Orthorhombic TiHf2VSi4 from first principles

TiHf2VSi4 was derived from TiHf2TaSi4 (Pmm2; itself made from TiSi by substitution) by replacing Ta by V.

Structure relaxed by PBEsol in the program Quantum ESPRESSO. Relaxed separately: the machine-learned potential MACE-MPA-0.

Computing times, on virtual CPUs of a shared server
Method | k-points | One run
PBEsol (Quantum ESPRESSO) | 10×5×8 | 6.8 min on 8 CPUs
MACE-MPA-0 | n/a | under 1 s on 1 CPU
One run is the wall time to compute the 8-atom cell from scratch, at fixed geometry with those k-points, plus any analysis of its bands, orbitals and charges, which differs between methods.

A machine-learned potential finds that this structure, once disturbed, distorts and gains at least 285 meV per atom. The density of states is a broadened average over interpolated bands, and can be 20% or more from the value at the Fermi level itself.

Orthorhombic, Pmmm (No. 47), with a = 3.664 Å, b = 4.440 Å, c = 7.481 Å
Si 2q (0, 0, 0.267), 2t (1/2, 1/2, 0.269)
Ti 1d (1/2, 0, 1/2)
Hf 1b (1/2, 0, 0), 1e (0, 1/2, 0)
V 1g (0, 1/2, 1/2)

Formation energy (eV/atom): PBEsol gives −0.466, MACE-MPA-0 gives −0.401
Volume per atom (Å³): PBEsol gives 15.21, MACE-MPA-0 gives 15.52
Density of states at E_F (states/eV per atom): PBEsol gives 0.57

It has no band gap in PBEsol, and the states at the Fermi level are mainly Hf d, V d and Ti d.

At 0 K, MACE-MPA-0 finds it unstable against strain.